Relaxed structures: AlAs

Films of AlAs with (11-20) faces were cut to different thicknesses. Each has the bulk's composition, and bare surfaces. The in-plane lattice was held at the bulk's, and all atoms relaxed.

The (11-20) surface of AlAs (P63mc), 12.1 Å film, relaxed in PBE (VASP):
24
Lattice="6.6463 0 0 0 7.0054 0 0 0 23.1125" pbc="T T F"
As 0.007 1.282 6.294
As 3.33 5.724 6.294
Al 4.391 0.771 7.015
Al 1.068 6.234 7.015
Al 0.758 2.288 8.431
Al 4.081 4.718 8.431
As 3.268 2.356 8.522
As 6.591 4.65 8.522
As 6.591 1.168 10.514
As 3.268 5.838 10.514
Al 4.093 1.181 10.569
Al 0.77 5.824 10.569
Al 0.77 2.322 12.543
Al 4.093 4.684 12.543
As 3.268 2.335 12.598
As 6.591 4.671 12.598
As 6.591 1.147 14.591
As 3.268 5.858 14.591
Al 4.081 1.215 14.682
Al 0.758 5.79 14.682
Al 1.068 2.731 16.097
Al 4.391 4.274 16.097
As 3.33 2.221 16.819
As 0.007 4.784 16.819

The (11-20) surface of AlAs (P63mc), 16.2 Å film, relaxed in PBE (VASP):
32
Lattice="6.6463 0 0 0 7.0054 0 0 0 27.1575" pbc="T T F"
As 0.021 1.283 6.295
As 3.344 5.722 6.295
Al 4.405 0.771 7.013
Al 1.082 6.234 7.013
Al 0.77 2.286 8.435
Al 4.094 4.719 8.435
As 3.281 2.355 8.519
As 6.604 4.65 8.519
As 6.607 1.172 10.523
As 3.284 5.833 10.523
Al 4.109 1.176 10.561
Al 0.786 5.83 10.561
Al 0.79 2.331 12.553
As 3.279 2.34 12.581
Al 4.113 4.675 12.553
As 6.602 4.665 12.581
Al 4.113 1.172 14.605
As 6.602 1.162 14.576
Al 0.79 5.833 14.605
As 3.279 5.843 14.576
Al 0.786 2.327 16.596
As 3.284 2.33 16.634
Al 4.109 4.678 16.596
As 6.607 4.675 16.634
As 6.604 1.147 18.638
As 3.281 5.858 18.638
Al 4.094 1.216 18.722
Al 0.77 5.789 18.722
Al 1.082 2.731 20.145
Al 4.405 4.274 20.145
As 3.344 2.22 20.862
As 0.021 4.786 20.862
